Trigonal Ti3W3Al2C4 from first principles

Ti3W3Al2C4 was modelled from Zr3W3Al2C4 (P3m1; itself made from Ta3AlC2 by substitution) by replacing Zr by Ti.

Structure relaxed by PBEsol in the program Quantum ESPRESSO. Relaxed separately: the machine-learned potential PET-OMat-S.

Computing times, on virtual CPUs of a shared server
Method | k-points | One run
PBEsol (Quantum ESPRESSO) | 11×11×2 | 4.4 min on 8 CPUs
PET-OMat-S | n/a | under 1 s on 1 CPU
One run is the wall time to compute the 12-atom cell from scratch, at fixed geometry with those k-points, plus any analysis of its bands, orbitals and charges, which differs between methods.

The density of states is a broadened average over interpolated bands, and can be 20% or more from the value at the Fermi level itself. The formation energy's elemental references include diamond-cubic C.

The crystal is trigonal (P3m1). Its primitive cell in fractional coordinates:
a, b, c = 2.992, 2.992, 18.576 Å; α, β, γ = 90°, 90°, 120°
C 0.6667 0.3333 0.4312
C 0.6667 0.3333 0.0675
C 0.3333 0.6667 0.5681
C 0.3333 0.6667 0.931
Al 0 0 0.2509
Al 0 0 0.7486
Ti 0.3333 0.6667 0.3716
Ti 0 0 0.5013
Ti 0 0 0.9996
W 0.3333 0.6667 0.1331
W 0.6667 0.3333 0.6316
W 0.6667 0.3333 0.8654

Formation energy (eV/atom): PBEsol gives −0.559, PET-OMat-S gives −0.519
Volume per atom (Å³): PBEsol gives 12.00, PET-OMat-S gives 12.34
Bulk modulus (GPa): PET-OMat-S gives 208
Density of states within 0.4 eV of E_F (states/eV per atom): PBEsol gives 0.38

It has no band gap in PBEsol, and the states at the Fermi level are mainly W d and Ti d.

At 0 K, PET-OMat-S finds no imaginary vibration in a supercell of 48 atoms.